Relaxed structures: AlBN2

In AlBN2, every N atom was replaced by P, As or Sb. Each began in the structure of AlBN2, and the atoms and the lattice relaxed within its symmetry.

AlBP2 (P-6m2), unstable to distortion according to a learned potential, relaxed in rVV10 (Quantum ESPRESSO):
{"group": "P-6m2", "cell": {"a": 3.66, "c": 7.541}, "sites": [["Al", "1a", 0, 0, 0], ["B", "1d", "1/3", "2/3", 0.5], ["P", "1c", "1/3", "2/3", 0], ["P", "1f", "2/3", "1/3", 0.5]]}

AlBAs2 (P-6m2), unstable to distortion according to a learned potential, relaxed in rVV10 (Quantum ESPRESSO) (doubtful):
{"group": "P-6m2", "cell": {"a": 3.827, "c": 7.689}, "sites": [["Al", "1a", 0, 0, 0], ["As", "1c", "1/3", "2/3", 0], ["As", "1f", "2/3", "1/3", 0.5], ["B", "1d", "1/3", "2/3", 0.5]]}

AlBSb2 (P-6m2), unstable to distortion according to a learned potential, relaxed in rVV10 (Quantum ESPRESSO):
{"group": "P-6m2", "cell": {"a": 4.211, "c": 7.779}, "sites": [["Al", "1a", 0, 0, 0], ["B", "1d", "1/3", "2/3", 0.5], ["Sb", "1c", "1/3", "2/3", 0], ["Sb", "1f", "2/3", "1/3", 0.5]]}
